Relaxed structures: In4Ga4As3Sb5

In In4Ga4As3Sb5, one As atom in 6 (site 3 of 3) was replaced by S or Se. All runs used one cell of 32 atoms, in which the atoms and the lattice relaxed.

In4Ga4As3Sb5 (Pmm2), relaxed in r2SCAN (our DFT code):
{"group": "Pmm2", "cell": {"a": 4.36, "b": 4.373, "c": 24.748}, "sites": [["As", "1b", 0, 0.5, 0.299], ["As", "1c", 0.5, 0, 0.1943], ["As", "1c", 0.5, 0, 0.9486], ["Ga", "1a", 0, 0, 0.0019], ["Ga", "1a", 0, 0, 0.2468], ["Ga", "1a", 0, 0, 0.4921], ["Ga", "1a", 0, 0, 0.7556], ["In", "1d", 0.5, 0.5, 0.1331], ["In", "1d", 0.5, 0.5, 0.3605], ["In", "1d", 0.5, 0.5, 0.6238], ["In", "1d", 0.5, 0.5, 0.8873], ["Sb", "1b", 0, 0.5, 0.0625], ["Sb", "1b", 0, 0.5, 0.5532], ["Sb", "1b", 0, 0.5, 0.8164], ["Sb", "1c", 0.5, 0, 0.4309], ["Sb", "1c", 0.5, 0, 0.6941]]}

In4Ga4As3Sb5 (Pmm2), relaxed in SOGGA (VASP):
{"group": "Pmm2", "cell": {"a": 4.33, "b": 4.345, "c": 24.504}, "sites": [["As", "1a", 0, 0, 0.1944], ["As", "1a", 0, 0, 0.9487], ["As", "1d", 0.5, 0.5, 0.2988], ["Ga", "1c", 0.5, 0, 0.0018], ["Ga", "1c", 0.5, 0, 0.2468], ["Ga", "1c", 0.5, 0, 0.492], ["Ga", "1c", 0.5, 0, 0.7556], ["In", "1b", 0, 0.5, 0.1332], ["In", "1b", 0, 0.5, 0.3603], ["In", "1b", 0, 0.5, 0.6238], ["In", "1b", 0, 0.5, 0.8874], ["Sb", "1a", 0, 0, 0.4307], ["Sb", "1a", 0, 0, 0.694], ["Sb", "1d", 0.5, 0.5, 0.0626], ["Sb", "1d", 0.5, 0.5, 0.5532], ["Sb", "1d", 0.5, 0.5, 0.8165]]}

In4Ga4As3Sb5 (Pmm2), relaxed in HSE06 (our DFT code):
{"group": "Pmm2", "cell": {"a": 4.357, "b": 4.363, "c": 24.703}, "sites": [["As", "1b", 0, 0.5, 0.2996], ["As", "1c", 0.5, 0, 0.1941], ["As", "1c", 0.5, 0, 0.9482], ["Ga", "1a", 0, 0, 0.0019], ["Ga", "1a", 0, 0, 0.2469], ["Ga", "1a", 0, 0, 0.4925], ["Ga", "1a", 0, 0, 0.7551], ["In", "1d", 0.5, 0.5, 0.1328], ["In", "1d", 0.5, 0.5, 0.3612], ["In", "1d", 0.5, 0.5, 0.6238], ["In", "1d", 0.5, 0.5, 0.8864], ["Sb", "1b", 0, 0.5, 0.0628], ["Sb", "1b", 0, 0.5, 0.5536], ["Sb", "1b", 0, 0.5, 0.8164], ["Sb", "1c", 0.5, 0, 0.431], ["Sb", "1c", 0.5, 0, 0.6937]]}

In4Ga4As3Sb5 (Pmm2), relaxed in LDA (CP2K):
{"group": "Pmm2", "cell": {"a": 4.314, "b": 4.326, "c": 24.399}, "sites": [["As", "1b", 0, 0.5, 0.2992], ["As", "1c", 0.5, 0, 0.1942], ["As", "1c", 0.5, 0, 0.9484], ["Ga", "1a", 0, 0, 0.0018], ["Ga", "1a", 0, 0, 0.2468], ["Ga", "1a", 0, 0, 0.4924], ["Ga", "1a", 0, 0, 0.7554], ["In", "1d", 0.5, 0.5, 0.1328], ["In", "1d", 0.5, 0.5, 0.3609], ["In", "1d", 0.5, 0.5, 0.6239], ["In", "1d", 0.5, 0.5, 0.8869], ["Sb", "1b", 0, 0.5, 0.0625], ["Sb", "1b", 0, 0.5, 0.5535], ["Sb", "1b", 0, 0.5, 0.8163], ["Sb", "1c", 0.5, 0, 0.4311], ["Sb", "1c", 0.5, 0, 0.6939]]}

S substituting for As (site 3 of 3) in In4Ga4As3Sb5 (Pmm2), 1 in 6, relaxed in r2SCAN (our DFT code):
32
Lattice="-4.3721 4.408 0 4.3721 4.408 0 0 -4.408 -24.5269" pbc="T T T"
As 0 -2.204 -23.293
As 0 2.204 -23.334
In -2.172 2.204 -21.779
In 2.172 2.204 -21.779
Sb -2.186 0 -20.052
Sb 2.186 0 -20.052
Ga 0 -0.005 -18.537
Ga 0 4.413 -18.537
Sb 0 -2.204 -17.029
Sb 0 2.204 -17.04
In -2.181 2.204 -15.29
In 2.181 2.204 -15.29
Sb -2.186 0 -13.557
Sb 2.186 0 -13.557
Ga 0 -0.007 -12.041
Ga 0 4.415 -12.041
Sb 0 2.204 -10.551
Sb 0 6.612 -10.524
In -2.17 2.204 -8.795
In 2.17 2.204 -8.795
As -2.186 4.408 -7.278
As 2.186 4.408 -7.278
Ga 0 0.014 -6.02
Ga 0 4.394 -6.02
As 0 2.204 -4.792
S 0 6.612 -4.786
In -2.178 2.204 -3.284
In 2.178 2.204 -3.284
Sb -2.186 4.408 -1.587
Sb 2.186 4.408 -1.587
Ga 0 0.024 -0.057
Ga 0 4.384 -0.057

S substituting for As (site 3 of 3) in In4Ga4As3Sb5 (Pmm2), 1 in 6, relaxed in PBEsol (our DFT code):
32
Lattice="-4.3627 4.383 0 4.3627 4.383 0 0 -4.383 -24.4261" pbc="T T T"
As 0 -2.192 -23.181
As 0 2.192 -23.229
In -2.165 2.192 -21.684
In 2.165 2.192 -21.684
Sb -2.181 0 -19.963
Sb 2.181 0 -19.963
Ga 0 -0.007 -18.457
Ga 0 4.39 -18.457
Sb 0 2.192 -16.968
Sb 0 -2.192 -16.95
In -2.173 2.192 -15.229
In 2.173 2.192 -15.229
Sb -2.181 0 -13.504
Sb 2.181 0 -13.504
Ga 0 -0.012 -11.998
Ga 0 4.395 -11.998
Sb 0 2.192 -10.517
Sb 0 6.575 -10.478
In -2.159 2.192 -8.77
In 2.159 2.192 -8.77
As -2.181 4.383 -7.258
As 2.181 4.383 -7.258
Ga 0 0.005 -6.014
Ga 0 4.378 -6.014
As 0 2.192 -4.774
S 0 6.575 -4.762
In -2.178 2.192 -3.267
In 2.178 2.192 -3.267
Sb -2.181 4.383 -1.57
Sb 2.181 4.383 -1.57
Ga 0 0.026 -0.053
Ga 0 4.357 -0.053

S substituting for As (site 3 of 3) in In4Ga4As3Sb5 (Pmm2), 1 in 6, relaxed in SOGGA (VASP):
32
Lattice="-4.3504 4.3692 0 4.3504 4.3692 0 0 -4.3692 -24.2716" pbc="T T T"
As 0 2.185 -23.099
As 0 -2.185 -23.039
In -2.154 2.185 -21.556
In 2.154 2.185 -21.556
Sb -2.175 0 -19.841
Sb 2.175 0 -19.841
Ga 0 -0.01 -18.344
Ga 0 4.379 -18.344
Sb 0 2.185 -16.864
Sb 0 -2.185 -16.841
In -2.165 2.185 -15.13
In 2.165 2.185 -15.13
Sb -2.175 0 -13.411
Sb 2.175 0 -13.411
Ga 0 -0.015 -11.912
Ga 0 4.384 -11.912
Sb 0 2.185 -10.445
Sb 0 6.554 -10.396
In -2.148 2.185 -8.699
In 2.148 2.185 -8.699
As -2.175 4.369 -7.196
As 2.175 4.369 -7.196
Ga 0 0.001 -5.965
Ga 0 4.369 -5.965
As 0 2.185 -4.751
S 0 6.554 -4.741
In -2.175 2.185 -3.262
In 2.175 2.185 -3.262
Sb -2.175 4.369 -1.57
Sb 2.175 4.369 -1.57
Ga 0 0.031 -0.063
Ga 0 4.338 -0.063

S substituting for As (site 3 of 3) in In4Ga4As3Sb5 (Pmm2), 1 in 6, relaxed in HSE06 (our DFT code):
32
Lattice="-4.3646 4.398 0 4.3646 4.398 0 0 -4.398 -24.6533" pbc="T T T"
As 0 -2.199 -23.4
As 0 2.199 -23.436
In -2.17 2.199 -21.879
In 2.17 2.199 -21.879
Sb -2.182 0 -20.154
Sb 2.182 0 -20.154
Ga 0 -0.004 -18.629
Ga 0 4.402 -18.629
Sb 0 -2.199 -17.115
Sb 0 2.199 -17.122
In -2.179 2.199 -15.374
In 2.179 2.199 -15.374
Sb -2.182 0 -13.644
Sb 2.182 0 -13.644
Ga 0 -0.007 -12.12
Ga 0 4.405 -12.12
Sb 0 2.199 -10.619
Sb 0 6.597 -10.595
In -2.167 2.199 -8.864
In 2.167 2.199 -8.864
As -2.182 4.398 -7.336
As 2.182 4.398 -7.336
Ga 0 0.008 -6.055
Ga 0 4.39 -6.055
As 0 2.199 -4.808
S 0 6.597 -4.785
In -2.171 2.199 -3.28
In 2.171 2.199 -3.28
Sb -2.182 4.398 -1.581
Sb 2.182 4.398 -1.581
Ga 0 0.022 -0.045
Ga 0 4.376 -0.045

S substituting for As (site 3 of 3) in In4Ga4As3Sb5 (Pmm2), 1 in 6, relaxed in LDA (CP2K):
32
Lattice="-4.3282 4.3488 0 4.3282 4.3488 0 0 -4.3488 -24.2212" pbc="T T T"
As 0 -2.174 -22.982
As 0 2.174 -23.03
In -2.148 2.174 -21.494
In 2.148 2.174 -21.494
Sb -2.164 0 -19.791
Sb 2.164 0 -19.791
Ga 0 -0.007 -18.3
Ga 0 4.355 -18.3
Sb 0 -2.174 -16.806
Sb 0 2.174 -16.822
In -2.157 2.174 -15.102
In 2.157 2.174 -15.102
Sb -2.164 0 -13.394
Sb 2.164 0 -13.394
Ga 0 -0.01 -11.901
Ga 0 4.359 -11.901
Sb 0 2.174 -10.432
Sb 0 6.523 -10.396
In -2.143 2.174 -8.704
In 2.143 2.174 -8.704
As -2.164 4.349 -7.201
As 2.164 4.349 -7.201
Ga 0 0.003 -5.96
Ga 0 4.346 -5.96
As 0 2.174 -4.734
S 0 6.523 -4.722
In -2.163 2.174 -3.237
In 2.163 2.174 -3.237
Sb -2.164 4.349 -1.556
Sb 2.164 4.349 -1.556
Ga 0 0.026 -0.057
Ga 0 4.322 -0.057

Se substituting for As (site 3 of 3) in In4Ga4As3Sb5 (Pmm2), 1 in 6, relaxed in r2SCAN (our DFT code) (doubtful):
32
Lattice="-4.3936 4.4022 0 4.3936 4.4022 0 0 -4.4022 -24.6761" pbc="T T T"
As 0 -2.201 -23.399
As 0 2.201 -23.406
In -2.194 2.201 -21.876
In 2.194 2.201 -21.876
Sb -2.197 0 -20.145
Sb 2.197 0 -20.145
Ga 0 -0.001 -18.638
Ga 0 4.403 -18.638
Sb 0 -2.201 -17.132
Sb 0 2.201 -17.133
In -2.197 2.201 -15.397
In 2.197 2.201 -15.397
Sb -2.197 0 -13.661
Sb 2.197 0 -13.661
Ga 0 0.002 -12.155
Ga 0 4.4 -12.155
Sb 0 2.201 -10.644
Sb 0 6.603 -10.649
In -2.199 2.201 -8.916
In 2.199 2.201 -8.916
As -2.197 4.402 -7.388
As 2.197 4.402 -7.388
Ga 0 0.076 -6.168
Ga 0 4.327 -6.168
As 0 2.201 -4.807
Se 0 6.603 -4.792
In -2.133 2.201 -3.224
In 2.133 2.201 -3.224
Sb -2.197 4.402 -1.523
Sb 2.197 4.402 -1.523
Ga 0 0.004 0.001
Ga 0 4.398 0.001

Se substituting for As (site 3 of 3) in In4Ga4As3Sb5 (Pmm2), 1 in 6, relaxed in PBEsol (our DFT code):
32
Lattice="-4.3783 4.3863 0 4.3783 4.3863 0 0 -4.3863 -24.5335" pbc="T T T"
As 0 -2.193 -23.261
As 0 2.193 -23.272
In -2.185 2.193 -21.75
In 2.185 2.193 -21.75
Sb -2.189 0 -20.029
Sb 2.189 0 -20.029
Ga 0 -0.001 -18.53
Ga 0 4.388 -18.53
Sb 0 -2.193 -17.03
Sb 0 2.193 -17.033
In -2.188 2.193 -15.308
In 2.188 2.193 -15.308
Sb -2.189 0 -13.583
Sb 2.189 0 -13.583
Ga 0 0 -12.083
Ga 0 4.386 -12.083
Sb 0 2.193 -10.584
Sb 0 6.579 -10.582
In -2.188 2.193 -8.863
In 2.188 2.193 -8.863
As -2.189 4.386 -7.346
As 2.189 4.386 -7.346
Ga 0 0.068 -6.126
Ga 0 4.319 -6.126
As 0 2.193 -4.784
Se 0 6.579 -4.771
In -2.129 2.193 -3.21
In 2.129 2.193 -3.21
Sb -2.189 4.386 -1.515
Sb 2.189 4.386 -1.515
Ga 0 0.006 -0.001
Ga 0 4.38 -0.001

Se substituting for As (site 3 of 3) in In4Ga4As3Sb5 (Pmm2), 1 in 6, relaxed in SOGGA (VASP):
32
Lattice="-4.3617 4.3732 0 4.3617 4.3732 0 0 -4.3732 -24.4173" pbc="T T T"
As 0 -2.187 -23.155
As 0 2.187 -23.17
In -2.175 2.187 -21.652
In 2.175 2.187 -21.652
Sb -2.181 0 -19.937
Sb 2.181 0 -19.937
Ga 0 -0.002 -18.444
Ga 0 4.375 -18.444
Sb 0 -2.187 -16.951
Sb 0 2.187 -16.955
In -2.179 2.187 -15.234
In 2.179 2.187 -15.234
Sb -2.181 0 -13.515
Sb 2.181 0 -13.515
Ga 0 -0.001 -12.022
Ga 0 4.374 -12.022
Sb 0 2.187 -10.531
Sb 0 6.56 -10.528
In -2.178 2.187 -8.813
In 2.178 2.187 -8.813
As -2.181 4.373 -7.304
As 2.181 4.373 -7.304
Ga 0 0.065 -6.09
Ga 0 4.308 -6.09
As 0 2.187 -4.765
Se 0 6.56 -4.755
In -2.123 2.187 -3.2
In 2.123 2.187 -3.2
Sb -2.181 4.373 -1.511
Sb 2.181 4.373 -1.511
Ga 0 0.008 -0.003
Ga 0 4.365 -0.003

Se substituting for As (site 3 of 3) in In4Ga4As3Sb5 (Pmm2), 1 in 6, relaxed in HSE06 (our DFT code):
32
Lattice="-4.4019 4.3924 0 4.4019 4.3924 0 0 -4.3924 -24.689" pbc="T T T"
As 0 -2.196 -23.402
As 0 2.196 -23.408
In -2.199 2.196 -21.885
In 2.199 2.196 -21.885
Sb -2.201 0 -20.155
Sb 2.201 0 -20.155
Ga 0 0 -18.645
Ga 0 4.393 -18.645
Sb 0 -2.196 -17.128
Sb 0 2.196 -17.129
In -2.201 2.196 -15.403
In 2.201 2.196 -15.403
Sb -2.201 0 -13.669
Sb 2.201 0 -13.669
Ga 0 0 -12.161
Ga 0 4.392 -12.161
Sb 0 2.196 -10.643
Sb 0 6.589 -10.643
In -2.201 2.196 -8.921
In 2.201 2.196 -8.921
As -2.201 4.392 -7.393
As 2.201 4.392 -7.393
Ga 0 0.077 -6.186
Ga 0 4.316 -6.186
As 0 2.196 -4.805
Se 0 6.589 -4.788
In -2.137 2.196 -3.238
In 2.137 2.196 -3.238
Sb -2.201 4.392 -1.531
Sb 2.201 4.392 -1.531
Ga 0 0.004 -0.008
Ga 0 4.388 -0.008

Se substituting for As (site 3 of 3) in In4Ga4As3Sb5 (Pmm2), 1 in 6, relaxed in LDA (CP2K):
32
Lattice="-4.3397 4.354 0 4.3397 4.354 0 0 -4.354 -24.3351" pbc="T T T"
As 0 -2.177 -23.07
As 0 2.177 -23.081
In -2.166 2.177 -21.565
In 2.166 2.177 -21.565
Sb -2.17 0 -19.863
Sb 2.17 0 -19.863
Ga 0 -0.001 -18.376
Ga 0 4.355 -18.376
Sb 0 -2.177 -16.891
Sb 0 2.177 -16.893
In -2.169 2.177 -15.184
In 2.169 2.177 -15.184
Sb -2.17 0 -13.478
Sb 2.17 0 -13.478
Ga 0 0 -11.991
Ga 0 4.354 -11.991
Sb 0 2.177 -10.506
Sb 0 6.531 -10.504
In -2.168 2.177 -8.8
In 2.168 2.177 -8.8
As -2.17 4.354 -7.293
As 2.17 4.354 -7.293
Ga 0 0.059 -6.066
Ga 0 4.294 -6.066
As 0 2.177 -4.746
Se 0 6.531 -4.729
In -2.109 2.177 -3.179
In 2.109 2.177 -3.179
Sb -2.17 4.354 -1.503
Sb 2.17 4.354 -1.503
Ga 0 0.006 -0.005
Ga 0 4.348 -0.005
